Relaxed structures: V2W3N5

In V2W3N5, every V atom was replaced by Cr, Mo, Hf or Ta. Each began in the structure of V2W3N5, and the atoms and the lattice relaxed within its symmetry.

Ta2W3N5 (P-6m2), held on the lattice of V2W3N5, relaxed in PBE (VASP):
{"group": "P-6m2", "cell": {"a": 2.83, "c": 14.016}, "sites": [["N", "1e", "2/3", "1/3", 0], ["N", "2i", "2/3", "1/3", 0.2014], ["N", "2i", "2/3", "1/3", 0.3984], ["Ta", "2g", 0, 0, 0.1009], ["W", "1b", 0, 0, 0.5], ["W", "2g", 0, 0, 0.3012]]}
